Relaxed structures: W5MoN6

Biaxial strain was applied to W5MoN6 in the (0001) plane. Positive strain is tensile. The atoms and the rest of the lattice relaxed, so that the only stress is the imposed one.

W5MoN6 (P3m1), relaxed in optB88-vdW (VASP):
{"group": "P3m1", "cell": {"a": 2.921, "c": 19.34}, "sites": [["Mo", "1b", "1/3", "2/3", 0.1152], ["N", "1b", "1/3", "2/3", 0.0118], ["N", "1b", "1/3", "2/3", 0.3429], ["N", "1b", "1/3", "2/3", 0.6777], ["N", "1c", "2/3", "1/3", 0.1764], ["N", "1c", "2/3", "1/3", 0.5105], ["N", "1c", "2/3", "1/3", 0.8452], ["W", "1b", "1/3", "2/3", 0.4467], ["W", "1b", "1/3", "2/3", 0.7814], ["W", "1c", "2/3", "1/3", 0.2792], ["W", "1c", "2/3", "1/3", 0.6141], ["W", "1c", "2/3", "1/3", 0.9489]]}

W5MoN6 (P3m1), relaxed in BEEF-vdW (VASP):
{"group": "P3m1", "cell": {"a": 2.923, "c": 19.358}, "sites": [["Mo", "1b", "1/3", "2/3", 0.1153], ["N", "1b", "1/3", "2/3", 0.0118], ["N", "1b", "1/3", "2/3", 0.3429], ["N", "1b", "1/3", "2/3", 0.6777], ["N", "1c", "2/3", "1/3", 0.1765], ["N", "1c", "2/3", "1/3", 0.5104], ["N", "1c", "2/3", "1/3", 0.8452], ["W", "1b", "1/3", "2/3", 0.4467], ["W", "1b", "1/3", "2/3", 0.7813], ["W", "1c", "2/3", "1/3", 0.2792], ["W", "1c", "2/3", "1/3", 0.6141], ["W", "1c", "2/3", "1/3", 0.9489]]}

W5MoN6 (P3m1), -2% biaxial strain in the (0001) plane, relaxed in r2SCAN (our DFT code):
{"group": "P3m1", "cell": {"a": 2.848, "c": 19.44}, "sites": [["Mo", "1b", "1/3", "2/3", 0.1147], ["N", "1b", "1/3", "2/3", 0.0119], ["N", "1b", "1/3", "2/3", 0.3433], ["N", "1b", "1/3", "2/3", 0.678], ["N", "1c", "2/3", "1/3", 0.1771], ["N", "1c", "2/3", "1/3", 0.5107], ["N", "1c", "2/3", "1/3", 0.8454], ["W", "1b", "1/3", "2/3", 0.4465], ["W", "1b", "1/3", "2/3", 0.781], ["W", "1c", "2/3", "1/3", 0.2791], ["W", "1c", "2/3", "1/3", 0.6138], ["W", "1c", "2/3", "1/3", 0.9484]]}

W5MoN6 (P3m1), -2% biaxial strain in the (0001) plane, relaxed in PBEsol (our DFT code):
{"group": "P3m1", "cell": {"a": 2.834, "c": 19.376}, "sites": [["Mo", "1b", "1/3", "2/3", 0.1147], ["N", "1b", "1/3", "2/3", 0.012], ["N", "1b", "1/3", "2/3", 0.3433], ["N", "1b", "1/3", "2/3", 0.678], ["N", "1c", "2/3", "1/3", 0.1769], ["N", "1c", "2/3", "1/3", 0.5108], ["N", "1c", "2/3", "1/3", 0.8455], ["W", "1b", "1/3", "2/3", 0.4465], ["W", "1b", "1/3", "2/3", 0.7811], ["W", "1c", "2/3", "1/3", 0.2791], ["W", "1c", "2/3", "1/3", 0.6138], ["W", "1c", "2/3", "1/3", 0.9485]]}

W5MoN6 (P3m1), -2% biaxial strain in the (0001) plane, relaxed in BEEF-vdW (VASP):
{"group": "P3m1", "cell": {"a": 2.864, "c": 19.618}, "sites": [["Mo", "1b", "1/3", "2/3", 0.1147], ["N", "1b", "1/3", "2/3", 0.0121], ["N", "1b", "1/3", "2/3", 0.3433], ["N", "1b", "1/3", "2/3", 0.6781], ["N", "1c", "2/3", "1/3", 0.177], ["N", "1c", "2/3", "1/3", 0.5108], ["N", "1c", "2/3", "1/3", 0.8456], ["W", "1b", "1/3", "2/3", 0.4463], ["W", "1b", "1/3", "2/3", 0.781], ["W", "1c", "2/3", "1/3", 0.2789], ["W", "1c", "2/3", "1/3", 0.6137], ["W", "1c", "2/3", "1/3", 0.9485]]}

W5MoN6 (P3m1), -1% biaxial strain in the (0001) plane, relaxed in r2SCAN (our DFT code):
{"group": "P3m1", "cell": {"a": 2.877, "c": 19.307}, "sites": [["Mo", "1b", "1/3", "2/3", 0.115], ["N", "1b", "1/3", "2/3", 0.0117], ["N", "1b", "1/3", "2/3", 0.343], ["N", "1b", "1/3", "2/3", 0.6778], ["N", "1c", "2/3", "1/3", 0.1768], ["N", "1c", "2/3", "1/3", 0.5106], ["N", "1c", "2/3", "1/3", 0.8452], ["W", "1b", "1/3", "2/3", 0.4467], ["W", "1b", "1/3", "2/3", 0.7812], ["W", "1c", "2/3", "1/3", 0.2793], ["W", "1c", "2/3", "1/3", 0.614], ["W", "1c", "2/3", "1/3", 0.9487]]}

W5MoN6 (P3m1), -1% biaxial strain in the (0001) plane, relaxed in PBEsol (our DFT code):
{"group": "P3m1", "cell": {"a": 2.863, "c": 19.243}, "sites": [["Mo", "1b", "1/3", "2/3", 0.115], ["N", "1b", "1/3", "2/3", 0.0118], ["N", "1b", "1/3", "2/3", 0.3431], ["N", "1b", "1/3", "2/3", 0.6778], ["N", "1c", "2/3", "1/3", 0.1766], ["N", "1c", "2/3", "1/3", 0.5106], ["N", "1c", "2/3", "1/3", 0.8452], ["W", "1b", "1/3", "2/3", 0.4467], ["W", "1b", "1/3", "2/3", 0.7812], ["W", "1c", "2/3", "1/3", 0.2792], ["W", "1c", "2/3", "1/3", 0.614], ["W", "1c", "2/3", "1/3", 0.9488]]}

W5MoN6 (P3m1), -1% biaxial strain in the (0001) plane, relaxed in BEEF-vdW (VASP):
{"group": "P3m1", "cell": {"a": 2.894, "c": 19.487}, "sites": [["Mo", "1b", "1/3", "2/3", 0.115], ["N", "1b", "1/3", "2/3", 0.012], ["N", "1b", "1/3", "2/3", 0.343], ["N", "1b", "1/3", "2/3", 0.6779], ["N", "1c", "2/3", "1/3", 0.1767], ["N", "1c", "2/3", "1/3", 0.5106], ["N", "1c", "2/3", "1/3", 0.8454], ["W", "1b", "1/3", "2/3", 0.4465], ["W", "1b", "1/3", "2/3", 0.7812], ["W", "1c", "2/3", "1/3", 0.279], ["W", "1c", "2/3", "1/3", 0.6139], ["W", "1c", "2/3", "1/3", 0.9487]]}

W5MoN6 (P3m1), +1% biaxial strain in the (0001) plane, relaxed in r2SCAN (our DFT code):
{"group": "P3m1", "cell": {"a": 2.935, "c": 19.04}, "sites": [["Mo", "1b", "1/3", "2/3", 0.1157], ["N", "1b", "1/3", "2/3", 0.0112], ["N", "1b", "1/3", "2/3", 0.3427], ["N", "1b", "1/3", "2/3", 0.6773], ["N", "1c", "2/3", "1/3", 0.1764], ["N", "1c", "2/3", "1/3", 0.5102], ["N", "1c", "2/3", "1/3", 0.8448], ["W", "1b", "1/3", "2/3", 0.4471], ["W", "1b", "1/3", "2/3", 0.7815], ["W", "1c", "2/3", "1/3", 0.2797], ["W", "1c", "2/3", "1/3", 0.6144], ["W", "1c", "2/3", "1/3", 0.9491]]}

W5MoN6 (P3m1), +1% biaxial strain in the (0001) plane, relaxed in PBEsol (our DFT code):
{"group": "P3m1", "cell": {"a": 2.921, "c": 18.977}, "sites": [["Mo", "1b", "1/3", "2/3", 0.1157], ["N", "1b", "1/3", "2/3", 0.0113], ["N", "1b", "1/3", "2/3", 0.3426], ["N", "1b", "1/3", "2/3", 0.6772], ["N", "1c", "2/3", "1/3", 0.1762], ["N", "1c", "2/3", "1/3", 0.5101], ["N", "1c", "2/3", "1/3", 0.8447], ["W", "1b", "1/3", "2/3", 0.4472], ["W", "1b", "1/3", "2/3", 0.7816], ["W", "1c", "2/3", "1/3", 0.2797], ["W", "1c", "2/3", "1/3", 0.6144], ["W", "1c", "2/3", "1/3", 0.9492]]}

W5MoN6 (P3m1), +1% biaxial strain in the (0001) plane, relaxed in BEEF-vdW (VASP):
{"group": "P3m1", "cell": {"a": 2.952, "c": 19.226}, "sites": [["Mo", "1b", "1/3", "2/3", 0.1156], ["N", "1b", "1/3", "2/3", 0.0115], ["N", "1b", "1/3", "2/3", 0.3427], ["N", "1b", "1/3", "2/3", 0.6774], ["N", "1c", "2/3", "1/3", 0.1763], ["N", "1c", "2/3", "1/3", 0.5102], ["N", "1c", "2/3", "1/3", 0.8449], ["W", "1b", "1/3", "2/3", 0.447], ["W", "1b", "1/3", "2/3", 0.7815], ["W", "1c", "2/3", "1/3", 0.2794], ["W", "1c", "2/3", "1/3", 0.6143], ["W", "1c", "2/3", "1/3", 0.9491]]}

W5MoN6 (P3m1), +2% biaxial strain in the (0001) plane, relaxed in r2SCAN (our DFT code):
{"group": "P3m1", "cell": {"a": 2.964, "c": 18.904}, "sites": [["Mo", "1b", "1/3", "2/3", 0.1161], ["N", "1b", "1/3", "2/3", 0.011], ["N", "1b", "1/3", "2/3", 0.3424], ["N", "1b", "1/3", "2/3", 0.677], ["N", "1c", "2/3", "1/3", 0.1761], ["N", "1c", "2/3", "1/3", 0.5099], ["N", "1c", "2/3", "1/3", 0.8445], ["W", "1b", "1/3", "2/3", 0.4474], ["W", "1b", "1/3", "2/3", 0.7817], ["W", "1c", "2/3", "1/3", 0.2799], ["W", "1c", "2/3", "1/3", 0.6146], ["W", "1c", "2/3", "1/3", 0.9493]]}

W5MoN6 (P3m1), +2% biaxial strain in the (0001) plane, relaxed in PBEsol (our DFT code):
{"group": "P3m1", "cell": {"a": 2.95, "c": 18.84}, "sites": [["Mo", "1b", "1/3", "2/3", 0.1161], ["N", "1b", "1/3", "2/3", 0.011], ["N", "1b", "1/3", "2/3", 0.3424], ["N", "1b", "1/3", "2/3", 0.677], ["N", "1c", "2/3", "1/3", 0.1759], ["N", "1c", "2/3", "1/3", 0.5098], ["N", "1c", "2/3", "1/3", 0.8444], ["W", "1b", "1/3", "2/3", 0.4475], ["W", "1b", "1/3", "2/3", 0.7819], ["W", "1c", "2/3", "1/3", 0.2799], ["W", "1c", "2/3", "1/3", 0.6147], ["W", "1c", "2/3", "1/3", 0.9495]]}

W5MoN6 (P3m1), +2% biaxial strain in the (0001) plane, relaxed in optB88-vdW (VASP):
{"group": "P3m1", "cell": {"a": 2.98, "c": 19.073}, "sites": [["Mo", "1b", "1/3", "2/3", 0.1159], ["N", "1b", "1/3", "2/3", 0.0113], ["N", "1b", "1/3", "2/3", 0.3424], ["N", "1b", "1/3", "2/3", 0.6772], ["N", "1c", "2/3", "1/3", 0.1759], ["N", "1c", "2/3", "1/3", 0.51], ["N", "1c", "2/3", "1/3", 0.8447], ["W", "1b", "1/3", "2/3", 0.4472], ["W", "1b", "1/3", "2/3", 0.7818], ["W", "1c", "2/3", "1/3", 0.2797], ["W", "1c", "2/3", "1/3", 0.6145], ["W", "1c", "2/3", "1/3", 0.9494]]}

W5MoN6 (P3m1), +2% biaxial strain in the (0001) plane, relaxed in BEEF-vdW (VASP):
{"group": "P3m1", "cell": {"a": 2.981, "c": 19.092}, "sites": [["Mo", "1b", "1/3", "2/3", 0.116], ["N", "1b", "1/3", "2/3", 0.0113], ["N", "1b", "1/3", "2/3", 0.3424], ["N", "1b", "1/3", "2/3", 0.6772], ["N", "1c", "2/3", "1/3", 0.176], ["N", "1c", "2/3", "1/3", 0.51], ["N", "1c", "2/3", "1/3", 0.8447], ["W", "1b", "1/3", "2/3", 0.4472], ["W", "1b", "1/3", "2/3", 0.7817], ["W", "1c", "2/3", "1/3", 0.2796], ["W", "1c", "2/3", "1/3", 0.6145], ["W", "1c", "2/3", "1/3", 0.9494]]}

W5MoN6 (P3m1), +2% biaxial strain in the (0001) plane, other dimensions held, relaxed in r2SCAN (our DFT code):
{"group": "P3m1", "cell": {"a": 2.964, "c": 19.174}, "sites": [["Mo", "1b", "1/3", "2/3", 0.116], ["N", "1b", "1/3", "2/3", 0.011], ["N", "1b", "1/3", "2/3", 0.3425], ["N", "1b", "1/3", "2/3", 0.6771], ["N", "1c", "2/3", "1/3", 0.1764], ["N", "1c", "2/3", "1/3", 0.5101], ["N", "1c", "2/3", "1/3", 0.8446], ["W", "1b", "1/3", "2/3", 0.4473], ["W", "1b", "1/3", "2/3", 0.7817], ["W", "1c", "2/3", "1/3", 0.2798], ["W", "1c", "2/3", "1/3", 0.6145], ["W", "1c", "2/3", "1/3", 0.9492]]}

W5MoN6 (P3m1), +2% biaxial strain in the (0001) plane, other dimensions held, relaxed in PBEsol (our DFT code):
{"group": "P3m1", "cell": {"a": 2.95, "c": 19.111}, "sites": [["Mo", "1b", "1/3", "2/3", 0.1159], ["N", "1b", "1/3", "2/3", 0.011], ["N", "1b", "1/3", "2/3", 0.3425], ["N", "1b", "1/3", "2/3", 0.6771], ["N", "1c", "2/3", "1/3", 0.1762], ["N", "1c", "2/3", "1/3", 0.51], ["N", "1c", "2/3", "1/3", 0.8445], ["W", "1b", "1/3", "2/3", 0.4473], ["W", "1b", "1/3", "2/3", 0.7817], ["W", "1c", "2/3", "1/3", 0.2799], ["W", "1c", "2/3", "1/3", 0.6146], ["W", "1c", "2/3", "1/3", 0.9493]]}

W5MoN6 (P3m1), +2% biaxial strain in the (0001) plane, other dimensions held, relaxed in BEEF-vdW (VASP):
{"group": "P3m1", "cell": {"a": 2.981, "c": 19.357}, "sites": [["Mo", "1b", "1/3", "2/3", 0.1159], ["N", "1b", "1/3", "2/3", 0.0113], ["N", "1b", "1/3", "2/3", 0.3425], ["N", "1b", "1/3", "2/3", 0.6773], ["N", "1c", "2/3", "1/3", 0.1763], ["N", "1c", "2/3", "1/3", 0.5101], ["N", "1c", "2/3", "1/3", 0.8448], ["W", "1b", "1/3", "2/3", 0.4471], ["W", "1b", "1/3", "2/3", 0.7816], ["W", "1c", "2/3", "1/3", 0.2796], ["W", "1c", "2/3", "1/3", 0.6144], ["W", "1c", "2/3", "1/3", 0.9492]]}
